Computed properties of MnFe2ZnN (P4/mmm)

The starting structure is a calculated one from the Open Quantum Materials Database.

Structure relaxed by r2SCAN in our DFT code. Also run on that structure: PBEsol+SOC (VASP). Relaxed separately: the hybrid HSE06 (our DFT code) and PBEsol (our DFT code).

Computing times, on virtual CPUs of a shared AMD EPYC server
Method | k-points | One run
r2SCAN (our DFT code) | 10×10×10 | 78 s on 1 CPU
PBEsol (our DFT code) | 10×10×10 | 45 s on 1 CPU
PBEsol+SOC (VASP) | 10×10×10 | not given
rMS-RPBEl (VASP) | 10×10×10 | not given
r2SCAN+rVV10 (our DFT code) | 10×10×10 | 42 s on 1 CPU
HSE06 (our DFT code) | 8×8×8 | 54 s on 6 CPUs
PBEsol+DMFT (w2dynamics) | 12×12×12 | not given
One run is the wall time to compute the 5-atom cell from scratch, at fixed geometry with those k-points, plus any analysis of its bands, orbitals and charges, which differs between methods. DMFT's k-points and times are for primitive cells, which can have fewer atoms, and one run covers its bands and all the iterations of its loop.

r2SCAN tends to overstate a metal's moments. The formation energy's elemental references include antiferromagnetic fcc Mn. HSE06 tends to make a metal's bands too wide and its moments too large, so a GGA is often nearer to measurement. The density of states is a broadened average over interpolated bands, and can be 20% or more from the value at the Fermi level itself. Bulk MnFe2ZnN was computed with parallel spins. At its relaxed geometry under PBEsol, the lower of two antiparallel starts ends about 20 meV per magnetic atom higher, and no other order was tried. That test may not hold for r2SCAN, which finds much larger moments.

The crystal is tetragonal (P4/mmm). Its primitive cell in extended XYZ format, in Å:
5
Lattice="0 -2.6659 2.6659 0 2.6659 2.6659 -4.0173 0 0" pbc="T T T"
N -2.009 0 0
Mn 0 0 0
Fe -2.009 1.333 1.333
Fe -2.009 -1.333 1.333
Zn 0 0 2.666

At 0 K, r2SCAN finds no imaginary vibration at the zone centre.

Property | r2SCAN | HSE06 | PBEsol | PBEsol+SOC
Formation energy (eV/atom) | −0.169 | −0.071 | −0.258 | n/a
Spin moment per atom (μB) | 1.62 | 1.72 | 0.75 | 1.31
Volume per atom (Å³) | 11.42 | 11.89 | 10.18 | n/a
Bulk modulus (GPa) | n/a | 139 | 229 | n/a
Density of states at E_F (states/eV per atom) | 0.46 | 0.27 | 0.80 | 1.17
Shear modulus (GPa) | n/a | n/a | 119 | n/a
Debye temperature from elasticity (K) | n/a | n/a | 589 | n/a

It has no band gap in r2SCAN, and the states at the Fermi level are mainly Fe d. It has none in HSE06 either. The machine-learned potential PET-OMat-S disagrees on the shear modulus, giving 60 GPa. Dynamical mean-field theory (PBEsol+DMFT in w2dynamics; U = 7.2 eV and J = 0.82 eV on Fe d; U = 6.8 eV and J = 0.76 eV on Mn d; a static U of 6 eV on N p) describes the paramagnet at 600 K. Such results depend on U and J, and some true Mott insulators stay metals. The paramagnet is a bad metal, in which d electrons of Mn scatter too strongly to form quasiparticles, so it has no mass enhancement. It has unscreened d moments of up to 3.0 μB.